Computed properties of LaScTiIr2 (I-4m2)

The starting structure is a calculated one from the Alexandria database (agm005017547).

How was it computed?
Our DFT code relaxed the cell in r2SCAN, with our DFT code's soft PAW datasets, plane waves to 500 eV, Gaussian smearing of 0.1 eV. That geometry also served for the hybrid HSE06 (our DFT code). A copy was also relaxed with PBEsol (our DFT code) and the machine-learned potential MACE-MPA-0.

Computing times, on virtual CPUs of a shared AMD EPYC server
Method | k-points | One run
r2SCAN (our DFT code) | 9×9×9 | 51 s on 1 CPU
r2SCAN (VASP) | 9×9×9 | not given
PBEsol (our DFT code) | 9×9×9 | 37 s on 1 CPU
r2SCAN+D3(BJ)-ATM (our DFT code) | 9×9×9 | 38 s on 1 CPU
OFR2 (VASP) | 9×9×9 | not given
TM (VASP) | 9×9×9 | not given
HSE06 (our DFT code) | 9×9×9 | 81 s on 8 CPUs
MACE-MPA-0 | n/a | under 1 s on 1 CPU
PBEsol+DMFT (w2dynamics) | 8×8×8 | not given
One run is the wall time to compute the 5-atom cell from scratch, at fixed geometry with those k-points, plus any analysis of its bands, orbitals and charges, which differs between methods. DMFT's k-points and times are for primitive cells, which can have fewer atoms, and one run covers its bands and all the iterations of its loop.

HSE06 tends to make a metal's bands too wide and its moments too large, so a GGA is often nearer to measurement. The density of states is a broadened average over interpolated bands, and can be 20% or more from the value at the Fermi level itself.

What does the calculation predict?
Formation energy (eV/atom): r2SCAN gives −0.858, PBEsol gives −0.720, MACE-MPA-0 gives −0.791
Volume per atom (Å³): r2SCAN gives 20.98, PBEsol gives 20.41, MACE-MPA-0 gives 21.31
Bulk modulus (GPa): PBEsol gives 130, MACE-MPA-0 gives 111
Density of states at E_F (states/eV per atom): r2SCAN gives 0.91, HSE06 gives 0.75, PBEsol gives 0.93
Shear modulus (GPa): PBEsol gives 17, MACE-MPA-0 gives 22
Debye temperature from elasticity (K): PBEsol gives 160, MACE-MPA-0 gives 185
Highest phonon at Γ (cm⁻¹): PBEsol gives 297, MACE-MPA-0 gives 267

It has no band gap in r2SCAN. It has none in HSE06 either. Dynamical mean-field theory (PBEsol+DMFT in w2dynamics; U = 3.7 eV and J = 0.57 eV on Ti d; no 4f states) describes the paramagnet at 600 K. Such results depend on U and J. The paramagnet is a Fermi liquid. It has a mass enhancement of 1.1 and no large unscreened d moment.

What is known of its stability?
At 0 K, PBEsol finds no imaginary vibration at the zone centre.

Where are the atoms?
The crystal is tetragonal (I-4m2). Its primitive cell in extended XYZ format, in Å:
5
Lattice="-4.2918 0 0 0 4.2918 0 -2.1459 2.1459 -5.696" pbc="T T T"
Sc -4.292 2.146 -2.848
Ti -2.146 4.292 -2.848
La 0 0 0
Ir -2.146 2.146 -1.341
Ir -4.292 4.292 -4.355